Relaxed structures: Ba2CuNiGe6

Hydrostatic pressure was applied to Ba2CuNiGe6. The atoms and the lattice relaxed at each pressure.

Ba2CuNiGe6 (Amm2), relaxed in SG4 (VASP):
{"group": "Amm2", "cell": {"a": 6.304, "b": 6.317, "c": 10.02}, "sites": [["Ba", "2a", 0, 0, 0.995], ["Ba", "2b", 0.5, 0, 0.5], ["Cu", "2a", 0, 0, 0.6443], ["Ge", "2a", 0, 0, 0.395], ["Ge", "2b", 0.5, 0, 0.903], ["Ge", "8f", 0.2569, 0.2437, 0.2476], ["Ni", "2b", 0.5, 0, 0.146]]}

Ba2CuNiGe6 (Amm2), relaxed in r2SCAN+SOC (our DFT code):
{"group": "Amm2", "cell": {"a": 6.385, "b": 6.398, "c": 10.161}, "sites": [["Ba", "2a", 0, 0, 0.9945], ["Ba", "2b", 0.5, 0, 0.5014], ["Cu", "2a", 0, 0, 0.6456], ["Ge", "2a", 0, 0, 0.3929], ["Ge", "2b", 0.5, 0, 0.901], ["Ge", "8f", 0.2576, 0.2419, 0.2476], ["Ni", "2b", 0.5, 0, 0.1479]]}

Ba2CuNiGe6 (Amm2), relaxed in HISS+SOC (our DFT code):
{"group": "Amm2", "cell": {"a": 6.32, "b": 6.343, "c": 10.226}, "sites": [["Ba", "2a", 0, 0, 0.9955], ["Ba", "2b", 0.5, 0, 0.5025], ["Cu", "2a", 0, 0, 0.6428], ["Ge", "2a", 0, 0, 0.3912], ["Ge", "2b", 0.5, 0, 0.8997], ["Ge", "8f", 0.2588, 0.2413, 0.2485], ["Ni", "2b", 0.5, 0, 0.1479]]}

Ba2CuNiGe6 (Amm2), relaxed in AM05 (SIESTA):
{"group": "Amm2", "cell": {"a": 6.354, "b": 6.364, "c": 10.052}, "sites": [["Ba", "2a", 0, 0, 0.9951], ["Ba", "2b", 0.5, 0, 0.5007], ["Cu", "2a", 0, 0, 0.644], ["Ge", "2a", 0, 0, 0.3942], ["Ge", "2b", 0.5, 0, 0.9032], ["Ge", "8f", 0.2577, 0.2428, 0.2475], ["Ni", "2b", 0.5, 0, 0.1466]]}

Ba2CuNiGe6 (Amm2), at 2 GPa, relaxed in r2SCAN (our DFT code):
{"group": "Amm2", "cell": {"a": 6.331, "b": 6.343, "c": 10.063}, "sites": [["Ba", "2a", 0, 0, 0.9949], ["Ba", "2b", 0.5, 0, 0.5013], ["Cu", "2a", 0, 0, 0.6449], ["Ge", "2a", 0, 0, 0.3937], ["Ge", "2b", 0.5, 0, 0.9013], ["Ge", "8f", 0.2572, 0.2425, 0.2477], ["Ni", "2b", 0.5, 0, 0.1469]]}

Ba2CuNiGe6 (Amm2), at 2 GPa, relaxed in PBEsol (our DFT code):
{"group": "Amm2", "cell": {"a": 6.269, "b": 6.283, "c": 9.936}, "sites": [["Ba", "2a", 0, 0, 0.9949], ["Ba", "2b", 0.5, 0, 0.4998], ["Cu", "2a", 0, 0, 0.6443], ["Ge", "2a", 0, 0, 0.3958], ["Ge", "2b", 0.5, 0, 0.9034], ["Ge", "8f", 0.2566, 0.2439, 0.2474], ["Ni", "2b", 0.5, 0, 0.146]]}

Ba2CuNiGe6 (Amm2), at 2 GPa, relaxed in r2SCAN+SOC (our DFT code):
{"group": "Amm2", "cell": {"a": 6.331, "b": 6.343, "c": 10.061}, "sites": [["Ba", "2a", 0, 0, 0.995], ["Ba", "2b", 0.5, 0, 0.5012], ["Cu", "2a", 0, 0, 0.6449], ["Ge", "2a", 0, 0, 0.3936], ["Ge", "2b", 0.5, 0, 0.9013], ["Ge", "8f", 0.2572, 0.2425, 0.2477], ["Ni", "2b", 0.5, 0, 0.1469]]}

Ba2CuNiGe6 (Amm2), at 2 GPa, relaxed in HSE06 (our DFT code):
{"group": "Amm2", "cell": {"a": 6.301, "b": 6.323, "c": 10.116}, "sites": [["Ba", "2a", 0, 0, 0.9955], ["Ba", "2b", 0.5, 0, 0.5015], ["Cu", "2a", 0, 0, 0.6429], ["Ge", "2a", 0, 0, 0.393], ["Ge", "2b", 0.5, 0, 0.9016], ["Ge", "8f", 0.258, 0.2424, 0.2481], ["Ni", "2b", 0.5, 0, 0.1467]]}

Ba2CuNiGe6 (Amm2), at 4 GPa, relaxed in r2SCAN (our DFT code):
{"group": "Amm2", "cell": {"a": 6.282, "b": 6.295, "c": 9.978}, "sites": [["Ba", "2a", 0, 0, 0.9953], ["Ba", "2b", 0.5, 0, 0.5012], ["Cu", "2a", 0, 0, 0.6444], ["Ge", "2a", 0, 0, 0.3941], ["Ge", "2b", 0.5, 0, 0.9015], ["Ge", "8f", 0.2568, 0.243, 0.2477], ["Ni", "2b", 0.5, 0, 0.1461]]}

Ba2CuNiGe6 (Amm2), at 4 GPa, relaxed in PBEsol (our DFT code):
{"group": "Amm2", "cell": {"a": 6.224, "b": 6.237, "c": 9.857}, "sites": [["Ba", "2a", 0, 0, 0.9952], ["Ba", "2b", 0.5, 0, 0.4998], ["Cu", "2a", 0, 0, 0.6439], ["Ge", "2a", 0, 0, 0.3961], ["Ge", "2b", 0.5, 0, 0.9033], ["Ge", "8f", 0.2563, 0.2443, 0.2474], ["Ni", "2b", 0.5, 0, 0.1455]]}

Ba2CuNiGe6 (Amm2), at 4 GPa, relaxed in r2SCAN+SOC (our DFT code):
{"group": "Amm2", "cell": {"a": 6.283, "b": 6.295, "c": 9.976}, "sites": [["Ba", "2a", 0, 0, 0.9953], ["Ba", "2b", 0.5, 0, 0.5011], ["Cu", "2a", 0, 0, 0.6444], ["Ge", "2a", 0, 0, 0.3941], ["Ge", "2b", 0.5, 0, 0.9015], ["Ge", "8f", 0.2568, 0.243, 0.2477], ["Ni", "2b", 0.5, 0, 0.1462]]}

Ba2CuNiGe6 (Amm2), at 4 GPa, relaxed in HSE06 (our DFT code):
{"group": "Amm2", "cell": {"a": 6.253, "b": 6.275, "c": 10.024}, "sites": [["Ba", "2a", 0, 0, 0.9957], ["Ba", "2b", 0.5, 0, 0.5013], ["Cu", "2a", 0, 0, 0.6425], ["Ge", "2a", 0, 0, 0.3936], ["Ge", "2b", 0.5, 0, 0.902], ["Ge", "8f", 0.2577, 0.2429, 0.2481], ["Ni", "2b", 0.5, 0, 0.1459]]}

Ba2CuNiGe6 (Amm2), at 8 GPa, relaxed in r2SCAN (our DFT code):
{"group": "Amm2", "cell": {"a": 6.199, "b": 6.212, "c": 9.835}, "sites": [["Ba", "2a", 0, 0, 0.9959], ["Ba", "2b", 0.5, 0, 0.501], ["Cu", "2a", 0, 0, 0.6436], ["Ge", "2a", 0, 0, 0.3949], ["Ge", "2b", 0.5, 0, 0.9016], ["Ge", "8f", 0.2563, 0.2437, 0.2479], ["Ni", "2b", 0.5, 0, 0.1451]]}

Ba2CuNiGe6 (Amm2), at 8 GPa, relaxed in PBEsol (our DFT code):
{"group": "Amm2", "cell": {"a": 6.144, "b": 6.159, "c": 9.722}, "sites": [["Ba", "2a", 0, 0, 0.9958], ["Ba", "2b", 0.5, 0, 0.4998], ["Cu", "2a", 0, 0, 0.6434], ["Ge", "2a", 0, 0, 0.3965], ["Ge", "2b", 0.5, 0, 0.9032], ["Ge", "8f", 0.2558, 0.2449, 0.2476], ["Ni", "2b", 0.5, 0, 0.1448]]}

Ba2CuNiGe6 (Amm2), at 8 GPa, relaxed in SG4 (VASP):
{"group": "Amm2", "cell": {"a": 6.131, "b": 6.146, "c": 9.722}, "sites": [["Ba", "2a", 0, 0, 0.9961], ["Ba", "2b", 0.5, 0, 0.4999], ["Cu", "2a", 0, 0, 0.6429], ["Ge", "2a", 0, 0, 0.3963], ["Ge", "2b", 0.5, 0, 0.903], ["Ge", "8f", 0.2559, 0.2451, 0.2478], ["Ni", "2b", 0.5, 0, 0.1443]]}

Ba2CuNiGe6 (Amm2), at 8 GPa, relaxed in r2SCAN+SOC (our DFT code):
{"group": "Amm2", "cell": {"a": 6.199, "b": 6.212, "c": 9.833}, "sites": [["Ba", "2a", 0, 0, 0.9959], ["Ba", "2b", 0.5, 0, 0.501], ["Cu", "2a", 0, 0, 0.6436], ["Ge", "2a", 0, 0, 0.3948], ["Ge", "2b", 0.5, 0, 0.9016], ["Ge", "8f", 0.2563, 0.2438, 0.2479], ["Ni", "2b", 0.5, 0, 0.1451]]}

Ba2CuNiGe6 (Amm2), at 8 GPa, relaxed in HSE06 (our DFT code):
{"group": "Amm2", "cell": {"a": 6.171, "b": 6.192, "c": 9.871}, "sites": [["Ba", "2a", 0, 0, 0.9962], ["Ba", "2b", 0.5, 0, 0.501], ["Cu", "2a", 0, 0, 0.642], ["Ge", "2a", 0, 0, 0.3945], ["Ge", "2b", 0.5, 0, 0.9024], ["Ge", "8f", 0.2571, 0.2438, 0.2482], ["Ni", "2b", 0.5, 0, 0.1449]]}

Ba2CuNiGe6 (Amm2), at 8 GPa, relaxed in HISS+SOC (our DFT code):
{"group": "Amm2", "cell": {"a": 6.143, "b": 6.169, "c": 9.876}, "sites": [["Ba", "2a", 0, 0, 0.9964], ["Ba", "2b", 0.5, 0, 0.5016], ["Cu", "2a", 0, 0, 0.6415], ["Ge", "2a", 0, 0, 0.3938], ["Ge", "2b", 0.5, 0, 0.9014], ["Ge", "8f", 0.2573, 0.2433, 0.2485], ["Ni", "2b", 0.5, 0, 0.1447]]}

Ba2CuNiGe6 (Amm2), at 8 GPa, relaxed in AM05 (SIESTA):
{"group": "Amm2", "cell": {"a": 6.168, "b": 6.177, "c": 9.749}, "sites": [["Ba", "2a", 0, 0, 0.9963], ["Ba", "2b", 0.5, 0, 0.5003], ["Cu", "2a", 0, 0, 0.6426], ["Ge", "2a", 0, 0, 0.3955], ["Ge", "2b", 0.5, 0, 0.9031], ["Ge", "8f", 0.2563, 0.2446, 0.2478], ["Ni", "2b", 0.5, 0, 0.1448]]}
